Relaxed structures: Ta3WC4

The Ta and W atoms of Ta3WC4 were arranged in different patterns on the sites that they share. All patterns used one cell of 16 atoms with 8 of these sites, and the atoms and the lattice relaxed.

Ta3WC4 (P-1), C2/m order with 42% unlike pairs, relaxed in LDA (GPAW):
{"group": "P-1", "cell": {"a": 3.098, "b": 5.362, "c": 5.38, "alpha": 80.35, "beta": 89.99, "gamma": 73.26}, "sites": [["C", "2i", 0.1246, 0.7506, 0.8746], ["C", "2i", 0.3763, 0.2476, 0.6248], ["Ta", "1d", 0.5, 0, 0], ["Ta", "2i", 0.2523, 0.4956, 0.2533], ["W", "1b", 0, 0, 0.5]]}

Ta3WC4 (C2/m), C2/m order with 46% unlike pairs, relaxed in LDA (GPAW):
{"group": "C2/m", "cell": {"a": 10.749, "b": 6.222, "c": 5.362, "beta": 109.56}, "sites": [["C", "2a", 0, 0, 0], ["C", "2b", 0, 0.5, 0], ["C", "4e", 0.25, 0.25, 0], ["C", "4h", 0, 0.2464, 0.5], ["C", "4i", 0.2498, 0, 0.4975], ["Ta", "4i", 0.1269, 0, 0.7484], ["Ta", "8j", 0.124, 0.2532, 0.2518], ["W", "4i", 0.1184, 0.5, 0.7253]]}

Ta3WC4 (P2/m), relaxed in LDA (GPAW):
{"group": "P2/m", "cell": {"a": 5.366, "b": 3.103, "c": 5.367, "beta": 109.52}, "sites": [["C", "2m", 0.2525, 0, 0.7524], ["C", "2n", 0.2509, 0.5, 0.2492], ["Ta", "1a", 0, 0, 0], ["Ta", "1f", 0, 0.5, 0.5], ["Ta", "1g", 0.5, 0, 0.5], ["W", "1e", 0.5, 0.5, 0]]}
